Relaxed structures: CuScO2

In CuScO2, every Cu atom was replaced by Li, Ag or Au. Each began in the structure of CuScO2, and the atoms and the lattice relaxed within its symmetry.

CuScO2 (R-3m), relaxed in PBEsol+U (Quantum ESPRESSO):
{"group": "R-3m", "cell": {"a": 3.205, "c": 17.08}, "sites": [["Cu", "3a", 0, 0, 0], ["O", "6c", 0, 0, 0.1074], ["Sc", "3b", 0, 0, 0.5]]}

LiScO2 (R-3m), unstable to distortion according to a learned potential, relaxed in HSE06 (our DFT code):
{"group": "R-3m", "cell": {"a": 3.193, "c": 16.867}, "sites": [["Li", "3a", 0, 0, 0], ["O", "6c", 0, 0, 0.1041], ["Sc", "3b", 0, 0, 0.5]]}

LiScO2 (R-3m), unstable to distortion according to a learned potential, relaxed in PBEsol (ABINIT):
{"group": "R-3m", "cell": {"a": 3.177, "c": 16.893}, "sites": [["Li", "3a", 0, 0, 0], ["O", "6c", 0, 0, 0.1043], ["Sc", "3b", 0, 0, 0.5]]}

LiScO2 (R-3m), unstable to distortion according to a learned potential, relaxed in r2SCAN (our DFT code):
{"group": "R-3m", "cell": {"a": 3.195, "c": 16.929}, "sites": [["Li", "3a", 0, 0, 0], ["O", "6c", 0, 0, 0.1042], ["Sc", "3b", 0, 0, 0.5]]}

LiScO2 (R-3m), unstable to distortion according to a learned potential, relaxed in PBEsol+U (Quantum ESPRESSO):
{"group": "R-3m", "cell": {"a": 3.178, "c": 16.907}, "sites": [["Li", "3a", 0, 0, 0], ["O", "6c", 0, 0, 0.1043], ["Sc", "3b", 0, 0, 0.5]]}

AgScO2 (R-3m), relaxed in PBEsol+U (Quantum ESPRESSO):
{"group": "R-3m", "cell": {"a": 3.189, "c": 18.445}, "sites": [["Ag", "3a", 0, 0, 0], ["O", "6c", 0, 0, 0.1115], ["Sc", "3b", 0, 0, 0.5]]}

AuScO2 (R-3m), relaxed in HSE06 (our DFT code):
{"group": "R-3m", "cell": {"a": 3.248, "c": 18.157}, "sites": [["Au", "3a", 0, 0, 0], ["O", "6c", 0, 0, 0.1122], ["Sc", "3b", 0, 0, 0.5]]}

AuScO2 (R-3m), relaxed in PBEsol (ABINIT):
{"group": "R-3m", "cell": {"a": 3.214, "c": 18.118}, "sites": [["Au", "3a", 0, 0, 0], ["O", "6c", 0, 0, 0.1118], ["Sc", "3b", 0, 0, 0.5]]}

AuScO2 (R-3m), relaxed in r2SCAN (our DFT code):
{"group": "R-3m", "cell": {"a": 3.237, "c": 18.254}, "sites": [["Au", "3a", 0, 0, 0], ["O", "6c", 0, 0, 0.112], ["Sc", "3b", 0, 0, 0.5]]}

AuScO2 (R-3m), relaxed in PBEsol+U (Quantum ESPRESSO):
{"group": "R-3m", "cell": {"a": 3.212, "c": 18.189}, "sites": [["Au", "3a", 0, 0, 0], ["O", "6c", 0, 0, 0.1119], ["Sc", "3b", 0, 0, 0.5]]}
